Crystal record: As4AlGaN3P3 (P3m1)

As4AlGaN3P3 was built from In4Ga2N3P3 (P3m1; itself made from InN by substitution) by making a 2 + 2 superlattice of Ga and Al (0001) planes (on the ordered crystal's own axes), then replacing In by As.

LDA: plane-wave DFT (VASP), gave the structure
PET-OMat-S: machine-learned potential, relaxed for itself

Computing times, on virtual CPUs of a shared server
Method | k-points | One run
LDA (VASP) | 11×11×1 | 3.6 min on 4 CPUs
LAK (VASP) | 11×11×1 | 35 min on 8 CPUs
PET-OMat-S | n/a | under 1 s on 1 CPU
One run is the wall time to compute the 24-atom cell from scratch, at fixed geometry with those k-points, plus any analysis of its bands, orbitals and charges, which differs between methods.

The cell's proportions changed by 45% as it relaxed. A machine-learned potential finds that this structure, once disturbed, distorts and gains at least 87 meV per atom. The density of states is a broadened average over interpolated bands, and can be 20% or more from the value at the Fermi level itself. The formation energy's elemental references include orthorhombic P.

The crystal is trigonal (P3m1). Its primitive cell in extended XYZ format, in Å:
24
Lattice="3.2621 0 0 -1.631 2.825 0 0 0 47.1209" pbc="T T T"
N 1.631 0.942 7.649
N 1.631 0.942 31.019
N 0 1.883 9.859
N 0 1.883 33.367
N 1.631 0.942 22.448
N 1.631 0.942 46.106
P 0 1.883 3.241
P 0 1.883 26.668
P 1.631 0.942 14.346
P 1.631 0.942 37.898
P 0 1.883 19.208
P 0 1.883 42.849
Al 0 1.883 7.863
Al 1.631 0.942 20.535
Ga 0 1.883 31.265
Ga 1.631 0.942 44.138
As 1.631 0.942 4.605
As 1.631 0.942 28.032
As 0 1.883 23.331
As 0 1.883 46.993
As 1.631 0.942 10.675
As 1.631 0.942 34.211
As 0 1.883 15.703
As 0 1.883 39.254

At 0 K, PET-OMat-S finds a vibration that is very soft or unstable. In LDA it is unstable against its elements.

Property | LDA | PET-OMat-S
Formation energy (eV/atom) | 0.115 | 0.189
Volume per atom (Å³) | 18.09 | 20.76
Density of states within 0.4 eV of E_F (states/eV per atom) | 0.23 | n/a

It has no band gap in LDA.